Relaxed structures: ReSTe

In ReSTe, every Re atom was replaced by Ti, Nb, W or Pt. Each began in the structure of ReSTe, and the atoms and the lattice relaxed within its symmetry.

ReSTe (P-6m2), unstable to distortion according to a learned potential, relaxed in PBE+D3(BJ):
{"group": "P-6m2", "cell": {"a": 3.313, "c": 12.737}, "sites": [["Re", "1d", "1/3", "2/3", 0.5], ["Re", "1e", "2/3", "1/3", 0], ["S", "2i", "2/3", "1/3", 0.3868], ["Te", "2h", "1/3", "2/3", 0.1509]]}

PtSTe (P-6m2), unstable to distortion according to a learned potential, relaxed in PBE+D3(BJ):
{"group": "P-6m2", "cell": {"a": 3.593, "c": 11.061}, "sites": [["Pt", "1d", "1/3", "2/3", 0.5], ["Pt", "1e", "2/3", "1/3", 0], ["S", "2i", "2/3", "1/3", 0.3766], ["Te", "2h", "1/3", "2/3", 0.1572]]}

WSTe (P-6m2), held on the lattice of ReSTe, relaxed in PBE+D3(BJ):
{"group": "P-6m2", "cell": {"a": 3.313, "c": 12.737}, "sites": [["S", "2i", "2/3", "1/3", 0.3808], ["Te", "2h", "1/3", "2/3", 0.1492], ["W", "1d", "1/3", "2/3", 0.5], ["W", "1e", "2/3", "1/3", 0]]}
